Relaxed structures: NbPt12Al3

One point defect at a time was put into NbPt12Al3: Al vacancy (site 1 of 2); Pt-on-Al antisite (site 2 of 2). The perfect cell has 32 atoms. Its lattice was held, and the atoms relaxed.

A neutral Al vacancy (site 1 of 2) in NbPt12Al3 (P4/mmm), 32-atom cell, relaxed in r2SCAN:
{"group": "I4/mmm", "cell": {"a": 5.541, "c": 31.216}, "sites": [["Al", "2b", 0, 0, 0.5], ["Al", "4e", 0, 0, 0.1182], ["Al", "4e", 0, 0, 0.3825], ["Nb", "4e", 0, 0, 0.25], ["Pt", "4c", 0, 0.5, 0], ["Pt", "4d", 0, 0.5, 0.25], ["Pt", "8g", 0, 0.5, 0.124], ["Pt", "16m", 0.2497, 0.2497, 0.0607], ["Pt", "16m", 0.2498, 0.2498, 0.3132]]}

A neutral Al vacancy (site 1 of 2) in NbPt12Al3 (P4/mmm), 32-atom cell, relaxed in PBEsol:
{"group": "I4/mmm", "cell": {"a": 5.516, "c": 31.084}, "sites": [["Al", "2b", 0, 0, 0.5], ["Al", "4e", 0, 0, 0.1187], ["Al", "4e", 0, 0, 0.3823], ["Nb", "4e", 0, 0, 0.2499], ["Pt", "4c", 0, 0.5, 0], ["Pt", "4d", 0, 0.5, 0.25], ["Pt", "8g", 0, 0.5, 0.124], ["Pt", "16m", 0.2492, 0.2492, 0.0605], ["Pt", "16m", 0.2498, 0.2498, 0.3131]]}

A neutral Pt-on-Al antisite (site 2 of 2) in NbPt12Al3 (P4/mmm), 32-atom cell, relaxed in r2SCAN:
{"group": "I4mm", "cell": {"a": 5.541, "c": 31.216}, "sites": [["Al", "2a", 0, 0, 0.2504], ["Al", "2a", 0, 0, 0.3715], ["Al", "2a", 0, 0, 0.6299], ["Al", "2a", 0, 0, 0.7487], ["Al", "2a", 0, 0, 0.871], ["Nb", "2a", 0, 0, 0.5006], ["Nb", "2a", 0, 0, 0], ["Pt", "2a", 0, 0, 0.1261], ["Pt", "4b", 0, 0.5, 0.1259], ["Pt", "4b", 0, 0.5, 0.2511], ["Pt", "4b", 0, 0.5, 0.3745], ["Pt", "4b", 0, 0.5, 0.4992], ["Pt", "8c", 0.2483, 0.2483, 0.5616], ["Pt", "8c", 0.249, 0.249, 0.6897], ["Pt", "8c", 0.2494, 0.2494, 0.9366], ["Pt", "8c", 0.25, 0.25, 0.3123]]}

A neutral Pt-on-Al antisite (site 2 of 2) in NbPt12Al3 (P4/mmm), 32-atom cell, relaxed in PBEsol:
{"group": "I4mm", "cell": {"a": 5.516, "c": 31.084}, "sites": [["Al", "2a", 0, 0, 0.2503], ["Al", "2a", 0, 0, 0.3718], ["Al", "2a", 0, 0, 0.6294], ["Al", "2a", 0, 0, 0.7489], ["Al", "2a", 0, 0, 0.8713], ["Nb", "2a", 0, 0, 0.0001], ["Nb", "2a", 0, 0, 0.5005], ["Pt", "2a", 0, 0, 0.1261], ["Pt", "4b", 0, 0.5, 0.1258], ["Pt", "4b", 0, 0.5, 0.2509], ["Pt", "4b", 0, 0.5, 0.3745], ["Pt", "4b", 0, 0.5, 0.4994], ["Pt", "8c", 0.2485, 0.2485, 0.5617], ["Pt", "8c", 0.2491, 0.2491, 0.6894], ["Pt", "8c", 0.2494, 0.2494, 0.9368], ["Pt", "8c", 0.2499, 0.2499, 0.3122]]}
